Relaxed structures: Ag2ZnSnS4

Biaxial strain was applied to Ag2ZnSnS4 in the (110) plane. Positive strain is tensile. The atoms and the rest of the lattice relaxed, so that the only stress is the imposed one.

Ag2ZnSnS4 (I-42m), relaxed in vdW-DF3-opt1 (Quantum ESPRESSO):
{"group": "I-42m", "cell": {"a": 5.472, "c": 12.006}, "sites": [["Ag", "4d", 0, 0.5, 0.25], ["S", "8i", 0.2422, 0.2422, 0.1171], ["Sn", "2b", 0, 0, 0.5], ["Zn", "2a", 0, 0, 0]]}

Ag2ZnSnS4 (I-42m), -1% biaxial strain in the (110) plane, relaxed in HSE06 (our DFT code):
{"group": "Fmm2", "cell": {"a": 7.722, "b": 7.868, "c": 12.097}, "sites": [["Ag", "8b", 0.25, 0.25, 0.2486], ["S", "8c", 0, 0.2467, 0.8868], ["S", "8d", 0.246, 0, 0.1151], ["Sn", "4a", 0, 0, 0.4995], ["Zn", "4a", 0, 0, 0.9997]]}

Ag2ZnSnS4 (I-42m), -1% biaxial strain in the (110) plane, relaxed in PBEsol (our DFT code):
{"group": "Fmm2", "cell": {"a": 7.664, "b": 7.822, "c": 11.761}, "sites": [["Ag", "8b", 0.25, 0.25, 0.2483], ["S", "8c", 0, 0.2427, 0.8832], ["S", "8d", 0.2422, 0, 0.119], ["Sn", "4a", 0, 0, 0.4994], ["Zn", "4a", 0, 0, 0.9996]]}

Ag2ZnSnS4 (I-42m), -1% biaxial strain in the (110) plane, relaxed in r2SCAN (our DFT code):
{"group": "Fmm2", "cell": {"a": 7.675, "b": 7.826, "c": 12.079}, "sites": [["Ag", "8b", 0.25, 0.25, 0.2485], ["S", "8c", 0, 0.2443, 0.8861], ["S", "8d", 0.2438, 0, 0.1159], ["Sn", "4a", 0, 0, 0.4994], ["Zn", "4a", 0, 0, 0.9997]]}

Ag2ZnSnS4 (I-42m), -1% biaxial strain in the (110) plane, relaxed in LDA (GPAW):
{"group": "Fmm2", "cell": {"a": 7.584, "b": 7.745, "c": 11.58}, "sites": [["Ag", "8b", 0.25, 0.25, 0.2482], ["S", "8c", 0, 0.2415, 0.8827], ["S", "8d", 0.241, 0, 0.1196], ["Sn", "4a", 0, 0, 0.4994], ["Zn", "4a", 0, 0, 0.9996]]}

Ag2ZnSnS4 (I-42m), -1% biaxial strain in the (110) plane, relaxed in vdW-DF3-opt1 (Quantum ESPRESSO):
{"group": "Fmm2", "cell": {"a": 7.661, "b": 7.821, "c": 11.886}, "sites": [["Ag", "8b", 0.25, 0.25, 0.2483], ["S", "8c", 0, 0.2424, 0.8838], ["S", "8d", 0.2419, 0, 0.1184], ["Sn", "4a", 0, 0, 0.4994], ["Zn", "4a", 0, 0, 0.9996]]}

Ag2ZnSnS4 (I-42m), -0.5% biaxial strain in the (110) plane, relaxed in HSE06 (our DFT code):
{"group": "Fmm2", "cell": {"a": 7.761, "b": 7.833, "c": 12.158}, "sites": [["Ag", "8b", 0.25, 0.25, 0.2493], ["S", "8c", 0, 0.2467, 0.8865], ["S", "8d", 0.2463, 0, 0.1144], ["Sn", "4a", 0, 0, 0.4997], ["Zn", "4a", 0, 0, 0.9999]]}

Ag2ZnSnS4 (I-42m), -0.5% biaxial strain in the (110) plane, relaxed in PBEsol (our DFT code):
{"group": "Fmm2", "cell": {"a": 7.702, "b": 7.781, "c": 11.82}, "sites": [["Ag", "8b", 0.25, 0.25, 0.2492], ["S", "8c", 0, 0.2426, 0.8828], ["S", "8d", 0.2424, 0, 0.1183], ["Sn", "4a", 0, 0, 0.4997], ["Zn", "4a", 0, 0, 0.9998]]}

Ag2ZnSnS4 (I-42m), -0.5% biaxial strain in the (110) plane, relaxed in r2SCAN (our DFT code):
{"group": "Fmm2", "cell": {"a": 7.714, "b": 7.789, "c": 12.14}, "sites": [["Ag", "8b", 0.25, 0.25, 0.2493], ["S", "8c", 0, 0.2443, 0.8858], ["S", "8d", 0.244, 0, 0.1152], ["Sn", "4a", 0, 0, 0.4997], ["Zn", "4a", 0, 0, 0.9999]]}

Ag2ZnSnS4 (I-42m), -0.5% biaxial strain in the (110) plane, relaxed in LDA (GPAW):
{"group": "Fmm2", "cell": {"a": 7.622, "b": 7.702, "c": 11.639}, "sites": [["Ag", "8b", 0.25, 0.25, 0.2491], ["S", "8c", 0, 0.2415, 0.8823], ["S", "8d", 0.2412, 0, 0.1189], ["Sn", "4a", 0, 0, 0.4997], ["Zn", "4a", 0, 0, 0.9998]]}

Ag2ZnSnS4 (I-42m), -0.5% biaxial strain in the (110) plane, relaxed in vdW-DF3-opt1 (Quantum ESPRESSO):
{"group": "Fmm2", "cell": {"a": 7.7, "b": 7.779, "c": 11.946}, "sites": [["Ag", "8b", 0.25, 0.25, 0.2492], ["S", "8c", 0, 0.2423, 0.8833], ["S", "8d", 0.242, 0, 0.1177], ["Sn", "4a", 0, 0, 0.4997], ["Zn", "4a", 0, 0, 0.9998]]}

Ag2ZnSnS4 (I-42m), +0.5% biaxial strain in the (110) plane, relaxed in HSE06 (our DFT code):
{"group": "Fmm2", "cell": {"a": 7.767, "b": 7.839, "c": 12.28}, "sites": [["Ag", "8b", 0.25, 0.25, 0.2493], ["S", "8c", 0, 0.2469, 0.8869], ["S", "8d", 0.2465, 0, 0.1139], ["Sn", "4a", 0, 0, 0.4997], ["Zn", "4a", 0, 0, 0.9999]]}

Ag2ZnSnS4 (I-42m), +0.5% biaxial strain in the (110) plane, relaxed in PBEsol (our DFT code):
{"group": "Fmm2", "cell": {"a": 7.702, "b": 7.78, "c": 11.939}, "sites": [["Ag", "8b", 0.25, 0.25, 0.2492], ["S", "8c", 0, 0.2428, 0.883], ["S", "8d", 0.2425, 0, 0.118], ["Sn", "4a", 0, 0, 0.4997], ["Zn", "4a", 0, 0, 0.9998]]}

Ag2ZnSnS4 (I-42m), +0.5% biaxial strain in the (110) plane, relaxed in r2SCAN (our DFT code):
{"group": "Fmm2", "cell": {"a": 7.718, "b": 7.792, "c": 12.262}, "sites": [["Ag", "8b", 0.25, 0.25, 0.2493], ["S", "8c", 0, 0.2445, 0.8861], ["S", "8d", 0.2442, 0, 0.1148], ["Sn", "4a", 0, 0, 0.4997], ["Zn", "4a", 0, 0, 0.9999]]}

Ag2ZnSnS4 (I-42m), +0.5% biaxial strain in the (110) plane, relaxed in LDA (GPAW):
{"group": "Fmm2", "cell": {"a": 7.62, "b": 7.698, "c": 11.756}, "sites": [["Ag", "8b", 0.25, 0.25, 0.2492], ["S", "8c", 0, 0.2416, 0.8825], ["S", "8d", 0.2414, 0, 0.1186], ["Sn", "4a", 0, 0, 0.4997], ["Zn", "4a", 0, 0, 0.9998]]}

Ag2ZnSnS4 (I-42m), +0.5% biaxial strain in the (110) plane, relaxed in vdW-DF3-opt1 (Quantum ESPRESSO):
{"group": "Fmm2", "cell": {"a": 7.698, "b": 7.777, "c": 12.066}, "sites": [["Ag", "8b", 0.25, 0.25, 0.2492], ["S", "8c", 0, 0.2425, 0.8836], ["S", "8d", 0.2422, 0, 0.1174], ["Sn", "4a", 0, 0, 0.4997], ["Zn", "4a", 0, 0, 0.9998]]}

Ag2ZnSnS4 (I-42m), +1% biaxial strain in the (110) plane, relaxed in HSE06 (our DFT code):
{"group": "Fmm2", "cell": {"a": 7.736, "b": 7.878, "c": 12.341}, "sites": [["Ag", "8b", 0.25, 0.25, 0.2487], ["S", "8c", 0, 0.2472, 0.8875], ["S", "8d", 0.2465, 0, 0.1141], ["Sn", "4a", 0, 0, 0.4995], ["Zn", "4a", 0, 0, 0.9998]]}

Ag2ZnSnS4 (I-42m), +1% biaxial strain in the (110) plane, relaxed in PBEsol (our DFT code):
{"group": "Fmm2", "cell": {"a": 7.665, "b": 7.818, "c": 11.998}, "sites": [["Ag", "8b", 0.25, 0.25, 0.2484], ["S", "8c", 0, 0.2431, 0.8836], ["S", "8d", 0.2425, 0, 0.1184], ["Sn", "4a", 0, 0, 0.4994], ["Zn", "4a", 0, 0, 0.9997]]}

Ag2ZnSnS4 (I-42m), +1% biaxial strain in the (110) plane, relaxed in r2SCAN (our DFT code):
{"group": "Fmm2", "cell": {"a": 7.685, "b": 7.83, "c": 12.323}, "sites": [["Ag", "8b", 0.25, 0.25, 0.2486], ["S", "8c", 0, 0.2448, 0.8867], ["S", "8d", 0.2441, 0, 0.115], ["Sn", "4a", 0, 0, 0.4995], ["Zn", "4a", 0, 0, 0.9997]]}

Ag2ZnSnS4 (I-42m), +1% biaxial strain in the (110) plane, relaxed in LDA (GPAW):
{"group": "Fmm2", "cell": {"a": 7.58, "b": 7.737, "c": 11.814}, "sites": [["Ag", "8b", 0.25, 0.25, 0.2484], ["S", "8c", 0, 0.2418, 0.8831], ["S", "8d", 0.2413, 0, 0.119], ["Sn", "4a", 0, 0, 0.4994], ["Zn", "4a", 0, 0, 0.9997]]}

Ag2ZnSnS4 (I-42m), +1% biaxial strain in the (110) plane, relaxed in vdW-DF3-opt1 (Quantum ESPRESSO):
{"group": "Fmm2", "cell": {"a": 7.66, "b": 7.816, "c": 12.126}, "sites": [["Ag", "8b", 0.25, 0.25, 0.2484], ["S", "8c", 0, 0.2427, 0.8842], ["S", "8d", 0.2422, 0, 0.1178], ["Sn", "4a", 0, 0, 0.4994], ["Zn", "4a", 0, 0, 0.9997]]}

Ag2ZnSnS4 (I-42m), +1% biaxial strain in the (110) plane, other dimensions held, relaxed in HSE06 (our DFT code):
{"group": "Fmm2", "cell": {"a": 7.8, "b": 7.878, "c": 12.341}, "sites": [["Ag", "8b", 0.25, 0.25, 0.2493], ["S", "8c", 0, 0.2473, 0.8873], ["S", "8d", 0.2469, 0, 0.1136], ["Sn", "4a", 0, 0, 0.4997], ["Zn", "4a", 0, 0, 0.9999]]}

Ag2ZnSnS4 (I-42m), +1% biaxial strain in the (110) plane, other dimensions held, relaxed in PBEsol (our DFT code):
{"group": "Fmm2", "cell": {"a": 7.741, "b": 7.818, "c": 11.998}, "sites": [["Ag", "8b", 0.25, 0.25, 0.2492], ["S", "8c", 0, 0.2432, 0.8832], ["S", "8d", 0.243, 0, 0.1178], ["Sn", "4a", 0, 0, 0.4997], ["Zn", "4a", 0, 0, 0.9999]]}

Ag2ZnSnS4 (I-42m), +1% biaxial strain in the (110) plane, other dimensions held, relaxed in r2SCAN (our DFT code):
{"group": "Fmm2", "cell": {"a": 7.753, "b": 7.83, "c": 12.323}, "sites": [["Ag", "8b", 0.25, 0.25, 0.2493], ["S", "8c", 0, 0.2449, 0.8864], ["S", "8d", 0.2446, 0, 0.1145], ["Sn", "4a", 0, 0, 0.4997], ["Zn", "4a", 0, 0, 0.9999]]}

Ag2ZnSnS4 (I-42m), +1% biaxial strain in the (110) plane, other dimensions held, relaxed in LDA (GPAW):
{"group": "Fmm2", "cell": {"a": 7.66, "b": 7.737, "c": 11.814}, "sites": [["Ag", "8b", 0.25, 0.25, 0.2492], ["S", "8c", 0, 0.242, 0.8826], ["S", "8d", 0.2417, 0, 0.1184], ["Sn", "4a", 0, 0, 0.4997], ["Zn", "4a", 0, 0, 0.9999]]}

Ag2ZnSnS4 (I-42m), +1% biaxial strain in the (110) plane, other dimensions held, relaxed in vdW-DF3-opt1 (Quantum ESPRESSO):
{"group": "Fmm2", "cell": {"a": 7.738, "b": 7.816, "c": 12.126}, "sites": [["Ag", "8b", 0.25, 0.25, 0.2492], ["S", "8c", 0, 0.2428, 0.8838], ["S", "8d", 0.2426, 0, 0.1172], ["Sn", "4a", 0, 0, 0.4997], ["Zn", "4a", 0, 0, 0.9999]]}
